Crystal record: V4FeS4 (I4/m)

This crystal was derived from V5S4 (I4/m) by replacing 20% of the V by Fe in an ordered pattern.

PBEsol: plane-wave DFT (VASP), gave the structure
MACE-MPA-0: machine-learned potential, relaxed for itself
r2SCAN: meta-GGA DFT (VASP), at the PBEsol geometry

Computing times, on virtual CPUs of a shared Intel Xeon server
Method | k-points | One run
PBEsol (VASP) | 11×11×11 | not given
r2SCAN (VASP) | 11×11×11 | not given
MACE-MPA-0 | n/a | under 1 s on 1 CPU
PBEsol+DMFT (w2dynamics) | 12×12×12 | 19 min on 8 CPUs
One run is the wall time to compute the 9-atom cell from scratch, at fixed geometry with those k-points, plus any analysis of its bands, orbitals and charges, which differs between methods. DMFT's k-points and times are for primitive cells, which can have fewer atoms, and one run covers its bands and all the iterations of its loop.

The formation energy's elemental references include the S8 molecule. The density of states is a broadened average over interpolated bands, and can be 20% or more from the value at the Fermi level itself. The spins were started parallel, and another order may lie lower.

The crystal is tetragonal (I4/m). Its primitive cell in extended XYZ format, in Å:
9
Lattice="0 0 -3.1335 4.3834 -4.3834 -1.5667 -4.3834 -4.3834 1.5667" pbc="T T T"
S -1.994 -3.822 -1.567
S 1.994 -4.945 -1.567
S 0.562 -2.389 -3.133
S -0.562 -6.377 0
Fe 0 0 0
V -1.056 -1.752 -1.567
V 1.056 -7.014 -1.567
V 2.631 -3.327 -3.133
V -2.631 -5.439 0

At 0 K, MACE-MPA-0 finds no imaginary vibration in a supercell of 18 atoms. Its PBEsol energy of mixing from V5S4 and Fe5S4 in the I4/m structure is −27 meV/atom.

Property | Method and value
Formation energy (eV/atom) | PBEsol gives −0.958, MACE-MPA-0 gives −0.783
Spin moment per atom (μB) | PBEsol gives 0.21, r2SCAN gives 0.21
Volume per atom (Å³) | PBEsol gives 13.38, MACE-MPA-0 gives 13.74
Bulk modulus (GPa) | MACE-MPA-0 gives 128
Density of states within 0.4 eV of E_F (states/eV per atom) | PBEsol gives 0.72, r2SCAN gives 0.61

It has no band gap in PBEsol, and the states at the Fermi level are mainly V d. Dynamical mean-field theory (PBEsol+DMFT in w2dynamics; U = 6.6 eV and J = 0.82 eV on Fe d; U = 4.9 eV and J = 0.64 eV on V d; a static U of 3 eV on S p) describes the paramagnet at 600 K. Such results depend on U and J, and some true Mott insulators stay metals. The paramagnet is a metal whose carriers scatter off the localised d electrons of Fe, so no mass enhancement is given. It has unscreened d moments of up to 1.8 μB.